Relaxed structures: MgPd3

In MgPd3, every Pd atom was replaced by Ag or Au. Each began in the structure of MgPd3, and the atoms and the lattice relaxed within its symmetry.

MgPd3 (Pm-3m), relaxed in r2SCAN (VASP):
{"group": "Pm-3m", "cell": {"a": 3.933}, "sites": [["Mg", "1a", 0, 0, 0], ["Pd", "3c", 0, 0.5, 0.5]]}

MgPd3 (Pm-3m), relaxed in SCAN (VASP):
{"group": "Pm-3m", "cell": {"a": 3.912}, "sites": [["Mg", "1a", 0, 0, 0], ["Pd", "3c", 0, 0.5, 0.5]]}

MgPd3 (Pm-3m), relaxed in AM05 (SIESTA):
{"group": "Pm-3m", "cell": {"a": 3.9}, "sites": [["Mg", "1a", 0, 0, 0], ["Pd", "3c", 0, 0.5, 0.5]]}

MgAg3 (Pm-3m), relaxed in r2SCAN (VASP):
{"group": "Pm-3m", "cell": {"a": 4.119}, "sites": [["Ag", "3c", 0, 0.5, 0.5], ["Mg", "1a", 0, 0, 0]]}

MgAg3 (Pm-3m), relaxed in SCAN (VASP):
{"group": "Pm-3m", "cell": {"a": 4.087}, "sites": [["Ag", "3c", 0, 0.5, 0.5], ["Mg", "1a", 0, 0, 0]]}

MgAg3 (Pm-3m), relaxed in AM05 (SIESTA):
{"group": "Pm-3m", "cell": {"a": 4.103}, "sites": [["Ag", "3c", 0, 0.5, 0.5], ["Mg", "1a", 0, 0, 0]]}

MgAu3 (Pm-3m), relaxed in r2SCAN (VASP):
{"group": "Pm-3m", "cell": {"a": 4.107}, "sites": [["Au", "3c", 0, 0.5, 0.5], ["Mg", "1a", 0, 0, 0]]}

MgAu3 (Pm-3m), relaxed in PBEsol (GPAW):
{"group": "Pm-3m", "cell": {"a": 4.091}, "sites": [["Au", "3c", 0, 0.5, 0.5], ["Mg", "1a", 0, 0, 0]]}

MgAu3 (Pm-3m), relaxed in LDA (VASP):
{"group": "Pm-3m", "cell": {"a": 4.043}, "sites": [["Au", "3c", 0, 0.5, 0.5], ["Mg", "1a", 0, 0, 0]]}

MgAu3 (Pm-3m), relaxed in SCAN (VASP):
{"group": "Pm-3m", "cell": {"a": 4.06}, "sites": [["Au", "3c", 0, 0.5, 0.5], ["Mg", "1a", 0, 0, 0]]}

MgAu3 (Pm-3m), relaxed in AM05 (SIESTA):
{"group": "Pm-3m", "cell": {"a": 4.096}, "sites": [["Au", "3c", 0, 0.5, 0.5], ["Mg", "1a", 0, 0, 0]]}

MgAg3 (Pm-3m), held on the lattice of MgPd3, relaxed in r2SCAN (VASP):
{"group": "Pm-3m", "cell": {"a": 3.933}, "sites": [["Ag", "3c", 0, 0.5, 0.5], ["Mg", "1a", 0, 0, 0]]}

MgAg3 (Pm-3m), held on the lattice of MgPd3, relaxed in LDA (VASP):
{"group": "Pm-3m", "cell": {"a": 3.869}, "sites": [["Ag", "3c", 0, 0.5, 0.5], ["Mg", "1a", 0, 0, 0]]}

MgAg3 (Pm-3m), held on the lattice of MgPd3, relaxed in SCAN (VASP):
{"group": "Pm-3m", "cell": {"a": 3.912}, "sites": [["Ag", "3c", 0, 0.5, 0.5], ["Mg", "1a", 0, 0, 0]]}

MgAg3 (Pm-3m), held on the lattice of MgPd3, relaxed in AM05 (SIESTA):
{"group": "Pm-3m", "cell": {"a": 3.899}, "sites": [["Ag", "3c", 0, 0.5, 0.5], ["Mg", "1a", 0, 0, 0]]}
